Relaxed structures: Ba2PdCuAl6

One point defect at a time was put into Ba2PdCuAl6: Al vacancy; Cu vacancy; Al-on-Cu antisite. The perfect cell has 40 atoms. Its lattice was held, and the atoms relaxed.

A neutral Al vacancy in Ba2PdCuAl6 (R-3m), 40-atom cell, relaxed in r2SCAN:
39
Lattice="0 -7.6545 -5.9787 -6.629 3.8272 -5.9787 6.629 3.8272 -5.9787" pbc="T T T"
Pd 0.004 -0.002 -17.881
Ba 0 0 -14.25
Al -4.639 -2.689 -12.838
Al 2.021 -2.673 -12.824
Al 4.644 -2.681 -12.811
Al -2.015 -2.64 -12.838
Al -3.393 -0.387 -12.817
Al 3.325 -0.414 -12.824
Al -1.362 3.132 -12.817
Al 1.279 3.065 -12.838
Al 0.009 5.362 -12.838
Pd -3.278 1.892 -11.886
Al -1.314 0.759 -11.107
Al 0.021 -1.522 -11.02
Al 1.329 0.743 -11.02
Ba -3.317 -1.909 -9.615
Ba -0.006 3.827 -9.615
Ba 3.282 -1.895 -9.545
Cu 3.297 -5.739 -8.966
Cu 6.618 0.014 -8.966
Cu -0.145 0.084 -9.003
Ba -0.02 -3.862 -8.321
Ba -3.296 1.903 -8.348
Ba 3.335 1.948 -8.321
Al -1.204 -0.822 -6.875
Al 0.11 1.454 -6.875
Pd -3.326 -1.911 -6.024
Pd -0.009 3.836 -6.024
Al 1.266 -2.984 -5.173
Al 3.218 0.396 -5.173
Al 0.026 -5.326 -5.073
Al -1.325 -3.067 -5.106
Al -3.278 0.386 -5.126
Al -1.973 2.646 -5.126
Al 4.625 2.64 -5.073
Al -4.599 2.655 -5.089
Al 1.994 2.681 -5.106
Ba 0.048 -0.028 -3.697
Cu -3.274 1.89 -2.986

A neutral Al vacancy in Ba2PdCuAl6 (R-3m), 40-atom cell, relaxed in PBEsol:
39
Lattice="0 -7.6063 -5.9107 -6.5872 3.8031 -5.9107 6.5872 3.8031 -5.9107" pbc="T T T"
Pd -0.001 0 -17.638
Ba -0.01 0.006 -14.064
Al -4.627 -2.698 -12.72
Al 1.994 -2.658 -12.718
Al 4.626 -2.671 -12.675
Al -1.997 -2.629 -12.721
Al -3.393 -0.38 -12.701
Al 3.299 -0.398 -12.718
Al 1.278 3.044 -12.721
Al -1.368 3.129 -12.701
Al 0.023 5.356 -12.72
Pd -3.271 1.888 -11.793
Al -1.324 0.765 -10.959
Al 0.021 -1.534 -10.871
Al 1.339 0.748 -10.871
Ba -3.293 -1.891 -9.529
Ba 3.266 -1.886 -9.462
Ba -0.009 3.798 -9.529
Cu -0.118 0.068 -8.899
Ba -0.026 -3.849 -8.206
Ba -3.254 1.878 -8.223
Ba 3.32 1.947 -8.206
Al -1.159 -0.855 -6.809
Al 0.161 1.431 -6.809
Pd -3.298 -1.893 -5.979
Pd -0.01 3.803 -5.979
Al 1.248 -2.917 -5.099
Al 3.15 0.377 -5.099
Al 0.045 -5.291 -4.983
Al -1.348 -3.052 -5.009
Al -3.254 0.368 -5.043
Al -4.577 2.642 -4.998
Al -1.946 2.634 -5.043
Al 4.604 2.606 -4.983
Al 1.969 2.694 -5.009
Ba 0.029 -0.017 -3.658
Cu -0.006 -3.763 -2.956
Cu -3.24 1.87 -2.952
Cu 3.256 1.887 -2.956

A neutral Cu vacancy in Ba2PdCuAl6 (R-3m), 40-atom cell, relaxed in r2SCAN:
{"group": "R-3m", "cell": {"a": 13.258, "c": 17.936}, "sites": [["Al", "18h", 0.0664, 0.1328, 0.3872], ["Al", "18h", 0.1008, 0.2015, 0.9505], ["Al", "36i", 0.0354, 0.2674, 0.7152], ["Ba", "6c", 0, 0, 0.2041], ["Ba", "18h", 0.0055, 0.5027, 0.7977], ["Cu", "9d", 0, 0.5, 0.5], ["Pd", "3a", 0, 0, 0], ["Pd", "9e", 0, 0.5, 0]]}

A neutral Cu vacancy in Ba2PdCuAl6 (R-3m), 40-atom cell, relaxed in PBEsol:
{"group": "R-3m", "cell": {"a": 13.174, "c": 17.732}, "sites": [["Al", "18h", 0.0673, 0.1347, 0.3929], ["Al", "18h", 0.1001, 0.2002, 0.9487], ["Al", "36i", 0.0342, 0.2666, 0.7162], ["Ba", "6c", 0, 0, 0.208], ["Ba", "18h", 0.008, 0.504, 0.7962], ["Cu", "9d", 0, 0.5, 0.5], ["Pd", "3a", 0, 0, 0], ["Pd", "9e", 0, 0.5, 0]]}

A neutral Al-on-Cu antisite in Ba2PdCuAl6 (R-3m), 40-atom cell, relaxed in r2SCAN:
{"group": "R-3m", "cell": {"a": 13.258, "c": 17.936}, "sites": [["Al", "3b", 0, 0, 0.5], ["Al", "18h", 0.0656, 0.1313, 0.3751], ["Al", "18h", 0.1009, 0.2017, 0.9517], ["Al", "36i", 0.0357, 0.2693, 0.7165], ["Ba", "6c", 0, 0, 0.1995], ["Ba", "18h", 0.0047, 0.5024, 0.2022], ["Cu", "9d", 0, 0.5, 0.5], ["Pd", "3a", 0, 0, 0], ["Pd", "9e", 0, 0.5, 0]]}

A neutral Al-on-Cu antisite in Ba2PdCuAl6 (R-3m), 40-atom cell, relaxed in PBEsol:
{"group": "R-3m", "cell": {"a": 13.174, "c": 17.732}, "sites": [["Al", "3b", 0, 0, 0.5], ["Al", "18h", 0.066, 0.132, 0.3757], ["Al", "18h", 0.1003, 0.2006, 0.9501], ["Al", "36i", 0.0343, 0.2688, 0.7183], ["Ba", "6c", 0, 0, 0.2002], ["Ba", "18h", 0.0055, 0.5027, 0.2033], ["Cu", "9d", 0, 0.5, 0.5], ["Pd", "3a", 0, 0, 0], ["Pd", "9e", 0, 0.5, 0]]}
